Monoclinic CrRhPt4 from first principles

This crystal was built from CrRh5 (Cm) by replacing 80% of the Rh by Pt in an ordered pattern.

How was it computed?
PBEsol: plane-wave DFT (VASP), gave the structure
PET-OMat-S: machine-learned potential, relaxed for itself
r2SCAN: meta-GGA DFT (VASP), at the PBEsol geometry

Computing times, on virtual CPUs of a shared Intel Xeon server
Method | k-points | One run
PBEsol (VASP) | 14×14×6 | not given
r2SCAN (VASP) | 14×14×6 | not given
PET-OMat-S | n/a | under 1 s on 1 CPU
PBEsol+DMFT (w2dynamics) | 14×14×6 | 19 min on 8 CPUs
One run is the wall time to compute the 6-atom cell from scratch, at fixed geometry with those k-points, plus any analysis of its bands, orbitals and charges, which differs between methods. DMFT's k-points and times are for primitive cells, which can have fewer atoms, and one run covers its bands and all the iterations of its loop.

The density of states is a broadened average over interpolated bands, and can be 20% or more from the value at the Fermi level itself. The spins were started parallel, and another order may lie lower.

Where are the atoms?
The crystal is monoclinic, Cm (No. 8), with a = 10.271 Å, b = 2.713 Å, c = 6.384 Å, β = 105.8°. Its sites are Cr 2a (0.0033, 0, 0.003); Rh 2a (0.0496, 0, 0.614); Pt 2a (0.3424, 0, 0.690), 2a (0.3936, 0, 0.268), 2a (0.6637, 0, 0.337), 2a (0.7100, 0, 0.945).

What does the calculation predict?
Method | Spin moment per atom (μB) | Volume per atom (Å³) | Bulk modulus (GPa) | Density of states within 0.4 eV of E_F (states/eV per atom)
PBEsol | 0.21 | 14.27 | n/a | 1.36
PET-OMat-S | n/a | 14.83 | 213 | n/a
r2SCAN | 0.44 | n/a | n/a | 1.22

It has no band gap in PBEsol, and the states at the Fermi level are mainly Pt d, Cr d and Rh d. Dynamical mean-field theory (PBEsol+DMFT in w2dynamics; U = 4.5 eV and J = 0.7 eV on Cr d; U = 4.5 eV and J = 0.67 eV on Rh d) describes the paramagnet at 600 K. Such results depend on U and J. The paramagnet is a metal whose quasiparticles are damped, so its mass enhancement is rough. It has a mass enhancement of 2.0 and unscreened d moments of up to 2.1 μB.

What is known of its stability?
At 0 K, PET-OMat-S finds no imaginary vibration in a supercell of 24 atoms.